Relaxed structures: ZnTe

In ZnTe, every Te atom was replaced by O, S or Se. Each began in the structure of ZnTe, and the atoms and the lattice relaxed within its symmetry.

ZnO (P6422), relaxed in PBE (VASP):
{"group": "P6_422", "cell": {"a": 3.175, "c": 7.637}, "sites": [["O", "3c", 0, 0.5, "1/3"], ["Zn", "3d", 0, 0.5, "5/6"]]}

ZnS (P6422), relaxed in PBE (VASP):
{"group": "P6_422", "cell": {"a": 3.806, "c": 8.74}, "sites": [["S", "3c", 0, 0.5, "1/3"], ["Zn", "3d", 0, 0.5, "5/6"]]}

ZnSe (P6422), relaxed in PBE (VASP):
{"group": "P6_422", "cell": {"a": 4.02, "c": 9.15}, "sites": [["Se", "3c", 0, 0.5, "1/3"], ["Zn", "3d", 0, 0.5, "5/6"]]}
